Tetragonal Ba2PbSnH8 from first principles

This crystal was built from Ba2PbSnF8 (P4mm; itself made from BaSnF4 by substitution) by replacing F by H.

PBE+D3(BJ): plane-wave DFT (VASP), gave the structure
HSE06@PBE: hybrid DFT (GPAW), at the PBE+D3(BJ) geometry
PET-MAD-S 1.6+D3(BJ): machine-learned potential, relaxed for itself
LAK: meta-GGA DFT (VASP), at the PBE+D3(BJ) geometry

Computing times, on virtual CPUs of a shared server
Method | k-points | One run
PBE+D3(BJ) (VASP) | 7×7×3 | not given
LAK (VASP) | 7×7×3 | not given
HSE06@PBE (GPAW) | 4×4×2 | 3.3 min on 2 CPUs
PET-MAD-S 1.6+D3(BJ) | n/a | under 1 s on 1 CPU
One run is the wall time to compute the 12-atom cell from scratch, at fixed geometry with those k-points, plus any analysis of its bands, orbitals and charges, which differs between methods.

A machine-learned potential finds that this structure, once disturbed, distorts and gains at least 26 meV per atom. Spin-orbit coupling is left out of the properties listed below, though the crystal holds Pb.

The crystal is tetragonal (P4mm). Its primitive cell in POSCAR format:
Ba2PbSnH8
1.0
4.259 0 0
0 4.259 0
0 0 10.34
H Sn Ba Pb
8 1 2 1
Direct
0 0.5 0.8308
0.5 0 0.8308
0.5 0 0.174
0 0.5 0.174
0 0.5 0.5017
0.5 0 0.5017
0 0 0.3133
0.5 0.5 0.6914
0.5 0.5 0.8756
0 0 0.6422
0.5 0.5 0.3511
0 0 0.1133

Sn has 5 H at 1.90 to 2.18 Å.

Method | Band gap (eV) | Formation energy (eV/atom) | Volume per atom (Å³)
PBE+D3(BJ) | 0.20 | −0.162 | 15.63
HSE06@PBE | 0.59 | n/a | n/a
PET-MAD-S 1.6+D3(BJ) | n/a | −0.184 | 15.33
LAK | 0.48 | n/a | n/a

The PBE+D3(BJ) gap is so narrow that the bands may be crossed or inverted.

At 0 K, PET-MAD-S 1.6+D3(BJ) finds it unstable, with imaginary vibration at the zone centre (down to 773i cm⁻¹).